Relaxed structures: Ru2CoNiAl4

In Ru2CoNiAl4, one Ru atom in 8 was replaced by Mn or Pd. All runs used one cell of 32 atoms, in which the atoms and the lattice relaxed.

Mn substituting for Ru in Ru2CoNiAl4 (R-3m), 1 in 8, relaxed in PBEsol (VASP):
{"group": "R3m", "cell": {"a": 8.219, "c": 20.115}, "sites": [["Al", "3a", 0, 0, 0.1264], ["Al", "3a", 0, 0, 0.3768], ["Al", "3a", 0, 0, 0.6252], ["Al", "3a", 0, 0, 0.8717], ["Al", "9b", 0.0005, 0.5002, 0.6235], ["Al", "9b", 0.005, 0.5025, 0.3771], ["Al", "9b", 0.1668, 0.3336, 0.2068], ["Al", "9b", 0.169, 0.338, 0.4591], ["Co", "3a", 0, 0, 0.5001], ["Co", "9b", 0.0001, 0.5001, 0.4999], ["Mn", "3a", 0, 0, 0.7488], ["Ni", "3a", 0, 0, 0], ["Ni", "9b", 0.1669, 0.3337, 0.3334], ["Ru", "3a", 0, 0, 0.2514], ["Ru", "9b", 0.0003, 0.5002, 0.7487], ["Ru", "9b", 0.1667, 0.3334, 0.5845]]}

Pd substituting for Ru in Ru2CoNiAl4 (R-3m), 1 in 8, relaxed in PBEsol (VASP):
{"group": "R3m", "cell": {"a": 8.252, "c": 20.192}, "sites": [["Al", "3a", 0, 0, 0.1265], ["Al", "3a", 0, 0, 0.3763], ["Al", "3a", 0, 0, 0.6219], ["Al", "3a", 0, 0, 0.8759], ["Al", "9b", 0.0005, 0.5003, 0.8736], ["Al", "9b", 0.0057, 0.5029, 0.1271], ["Al", "9b", 0.1668, 0.3336, 0.9566], ["Al", "9b", 0.169, 0.3379, 0.7092], ["Co", "3a", 0, 0, 0.5], ["Co", "9b", 0.0012, 0.5006, 0.4997], ["Ni", "3a", 0, 0, 0.0001], ["Ni", "9b", 0.1669, 0.3338, 0.3334], ["Pd", "3a", 0, 0, 0.7498], ["Ru", "3a", 0, 0, 0.2512], ["Ru", "9b", 0.0003, 0.5001, 0.2513], ["Ru", "9b", 0.1669, 0.3337, 0.0819]]}
